Monoclinic Bi3SbS2Se4 from first principles

Bi3SbS2Se4 was modelled from Bi2SSe2 (R-3m) by replacing 25% of the Bi by Sb in an ordered pattern.

The DFT code relaxed the cell in r2SCAN+D3(BJ), with the DFT code's soft PAW datasets, plane waves to 500 eV, Gaussian smearing of 0.02 eV. A copy was also relaxed with the hybrid HSE06+D3(BJ) and rVV10.

Computing times, on virtual CPUs of a shared AMD EPYC server
Method | k-points | One run
r2SCAN+D3(BJ) | 6×4×3 | 2.4 min on 1 CPU
rVV10 | 6×4×3 | 1.7 min on 1 CPU
HISS | 4×2×2 | 2.4 min on 1 CPU
HSE06+D3(BJ) | 4×3×2 | 1.8 min on 2 CPUs
One run is the wall time to compute the 10-atom cell from scratch, at fixed geometry with those k-points, plus any analysis of its bands, orbitals and charges, which differs between methods. Semilocal runs correct the energies, forces and stresses of HSE06+D3(BJ) for a coarse k-mesh, and a single run's time leaves them out.

Spin-orbit coupling is left out of the properties listed below, though the crystal holds Bi and Sb. The formation energy's elemental references include the S8 molecule. HSE06+D3(BJ): In tests on layered crystals, this functional made a layer's own lattice about 1% too small, and put the layers about 3% too close. The HSE06+D3(BJ) k-mesh is coarse, which can put its gap about 0.05 eV off.

{"space_group": "Pm (No. 6)", "abc_angstrom": [7.065, 4.063, 9.902], "angles": [90, 103.76, 90], "sites": [["S", "1a", 0.9938, 0, 0.9963], ["S", "1b", 0.5066, 0.5, 0.9993], ["Se", "1a", 0.7821, 0, 0.3514], ["Se", "1b", 0.287, 0.5, 0.3545], ["Se", "1a", 0.2054, 0, 0.651], ["Se", "1b", 0.7285, 0.5, 0.6497], ["Sb", "1b", 0.0969, 0.5, 0.8061], ["Bi", "1a", 0.6077, 0, 0.8166], ["Bi", "1b", 0.8942, 0.5, 0.1841], ["Bi", "1a", 0.3978, 0, 0.1911]]}

Property | r2SCAN+D3(BJ) | HSE06+D3(BJ) | rVV10
Band gap (eV) | 0.51 | 0.44 | 0.06
Formation energy (eV/atom) | −0.426 | −0.414 | −0.401
Volume per atom (Å³) | 27.61 | 25.96 | 28.46
Bulk modulus (GPa) | 32 | n/a | 38

In r2SCAN+D3(BJ) the gap is direct in this ordered cell; the valence edge is mainly Se p; the conduction edge is mainly Bi p and Sb p. The hybrid HISS in a DFT program disagrees on the band gap, giving 0.87 eV.

At 0 K, rVV10 finds no imaginary vibration at the zone centre.